Relaxed structures: LiC2HO2

Films of LiC2HO2 were cut with (010) or (110) faces. Each has the bulk's composition, and bare surfaces. The in-plane lattice was held at the bulk's, and all atoms relaxed.

LiC2HO2 (P-1), relaxed in vdW-DF-C09 (SIESTA):
{"group": "P-1", "cell": {"a": 3.259, "b": 4.887, "c": 7.516, "alpha": 73.85, "beta": 82.96, "gamma": 81.18}, "sites": [["C", "2i", 0.3007, 0.0566, 0.7559], ["C", "2i", 0.4102, 0.1084, 0.9316], ["H", "2i", 0.3408, 0.3338, 0.9464], ["Li", "2i", 0.0429, 0.3243, 0.3756], ["O", "2i", 0.1028, 0.2678, 0.6423], ["O", "2i", 0.3974, 0.8045, 0.7285]]}

The (010) surface of LiC2HO2 (P-1), 9.4 Å film, relaxed in vdW-DF-C09 (SIESTA):
24
Lattice="3.2579 -0.0978 0 -0.6941 7.4869 0 0 0 20.7881" pbc="T T F"
H 0.187 0.995 6.531
O 2.427 3.264 6.824
Li 2.017 5.102 6.877
O 0.427 6.198 7.131
C 0.255 1.39 7.579
C 2.983 2.683 7.814
C 0.593 6.716 8.307
C 0.794 0.621 8.576
O -0.176 3.299 9.005
O 1.2 6.087 9.255
H 0.866 1.004 9.63
Li 1.467 4.131 9.663
Li 1.496 6.564 11.125
H 2.792 2.204 11.158
O 1.763 4.608 11.533
O 0.575 0.006 11.783
C 2.863 2.587 12.212
C 2.37 3.979 12.481
C 0.674 0.525 12.974
C 0.145 1.916 13.209
O 2.536 4.497 13.657
Li 0.946 5.593 13.911
O 0.536 7.431 13.964
H 0.213 2.31 14.257

The (110) surface of LiC2HO2 (P-1), 8.9 Å film, relaxed in HSE06 (our DFT code):
36
Lattice="7.4808 0.007 0 -0.9416 5.2881 0 0 0 20.6099" pbc="T T F"
O 1.093 4.004 6.587
H 6.235 3.114 6.676
C 0.545 5.087 6.833
O 2.08 0.913 6.871
C 5.816 4.025 7.087
Li 3.898 1.006 7.249
C -0.909 5.104 7.178
H 7.117 0.742 7.593
Li 1.861 2.651 7.602
O 3.874 2.833 7.608
C 4.441 3.947 7.634
O 3.92 4.976 8.15
O 1.057 2.493 9.455
H 6.206 1.543 9.815
C 0.53 3.549 9.895
O 1.125 4.65 9.962
Li 3.081 4.825 9.966
C 5.822 2.456 10.252
C 6.597 3.528 10.358
Li 1.857 1.153 10.643
O 3.813 1.328 10.648
C 4.408 2.429 10.715
H 6.213 4.442 10.795
O 3.881 3.484 11.154
O 1.018 1.002 12.46
C 0.497 2.031 12.976
O 1.064 3.145 13.002
Li 3.077 3.327 13.008
H 5.302 5.243 13.016
C 5.847 0.874 13.432
Li 1.04 4.972 13.361
C 6.603 1.96 13.523
O 2.858 5.064 13.739
C 4.393 0.89 13.777
H 6.185 2.871 13.934
O 3.845 1.973 14.023

The (110) surface of LiC2HO2 (P-1), 8.9 Å film, relaxed in PBEsol (our DFT code):
36
Lattice="7.4536 0 0 -0.9433 5.3145 0 0 0 20.6099" pbc="T T F"
O 1.246 4.06 6.652
H 6.359 3.163 6.76
O 2.236 0.96 6.94
C 0.695 5.15 6.916
C 5.935 4.077 7.188
Li 4.056 1.058 7.323
C -0.751 5.166 7.287
H 7.253 0.774 7.729
Li 1.977 2.69 7.668
O 3.988 2.878 7.722
C 4.564 4.002 7.737
O 4.036 5.042 8.249
O 1.06 2.498 9.441
H 6.185 1.531 9.828
C 0.53 3.565 9.882
O 1.137 4.674 9.939
Li 3.092 4.857 9.993
C 5.795 2.459 10.262
C 6.573 3.543 10.348
Li 1.823 1.145 10.617
O 3.777 1.328 10.671
C 4.385 2.437 10.728
H 6.183 4.471 10.782
O 3.855 3.504 11.169
O 0.878 0.96 12.361
C 0.351 2 12.873
O 0.926 3.124 12.888
Li 2.938 3.312 12.942
H 5.115 5.228 12.881
C 5.665 0.836 13.323
Li 0.859 4.944 13.287
C 6.433 1.925 13.422
C 4.22 0.852 13.694
O 2.679 5.042 13.67
H 6.009 2.839 13.849
O 3.669 1.942 13.958

The (110) surface of LiC2HO2 (P-1), 8.9 Å film, relaxed in r2SCAN (our DFT code):
36
Lattice="7.446 0.0185 0 -0.9291 5.3053 0 0 0 20.6099" pbc="T T F"
O 1.252 4.055 6.667
H 6.358 3.161 6.797
C 0.696 5.138 6.925
O 2.216 0.956 6.954
C 5.935 4.074 7.2
Li 4.04 1.056 7.315
C -0.754 5.149 7.284
H 7.225 0.783 7.701
Li 1.982 2.686 7.683
O 3.991 2.873 7.728
C 4.559 3.996 7.743
O 4.028 5.032 8.248
O 1.073 2.501 9.453
H 6.193 1.546 9.855
C 0.538 3.563 9.885
O 1.137 4.672 9.939
Li 3.09 4.858 9.991
C 5.801 2.47 10.267
C 6.569 3.555 10.343
Li 1.834 1.148 10.619
O 3.788 1.335 10.671
C 4.387 2.443 10.725
H 6.178 4.479 10.755
O 3.851 3.505 11.157
O 0.897 0.975 12.362
C 0.365 2.01 12.867
O 0.934 3.133 12.882
Li 2.942 3.32 12.927
H 5.145 5.242 12.909
C 5.679 0.857 13.326
Li 0.885 4.95 13.295
C 6.436 1.951 13.41
C 4.228 0.868 13.685
O 2.709 5.05 13.656
H 6.012 2.864 13.813
O 3.672 1.951 13.943

The (110) surface of LiC2HO2 (P-1), 8.9 Å film, relaxed in vdW-DF-C09 (SIESTA):
36
Lattice="7.5223 -0.0052 0 -0.9556 5.3573 0 0 0 20.6099" pbc="T T F"
O 1.442 4.16 6.732
H 6.622 3.167 6.903
O 2.394 1.052 6.999
C 0.859 5.253 7.006
Li 4.272 1.063 7.319
C 6.163 4.104 7.321
C -0.603 5.247 7.405
Li 2.136 2.77 7.774
O 4.171 2.896 7.839
H -0.072 0.832 7.851
C 4.762 4.033 7.855
O 4.218 5.099 8.348
O 1.07 2.511 9.441
H 6.283 1.488 9.898
C 0.536 3.602 9.874
O 1.166 4.72 9.929
Li 3.141 4.896 10.003
C 5.857 2.453 10.288
C 6.621 3.588 10.322
Li 1.815 1.15 10.607
O 3.79 1.326 10.68
C 4.42 2.444 10.735
H 6.195 4.552 10.712
O 3.886 3.535 11.168
O 0.738 0.947 12.262
C 0.194 2.013 12.755
O 0.785 3.15 12.771
Li 2.82 3.276 12.836
H 5.028 5.214 12.759
C 5.559 0.799 13.205
C 6.315 1.937 13.288
Li 0.683 4.983 13.291
C 4.097 0.793 13.604
O 2.562 4.994 13.611
H 5.856 2.874 13.707
O 3.514 1.886 13.878
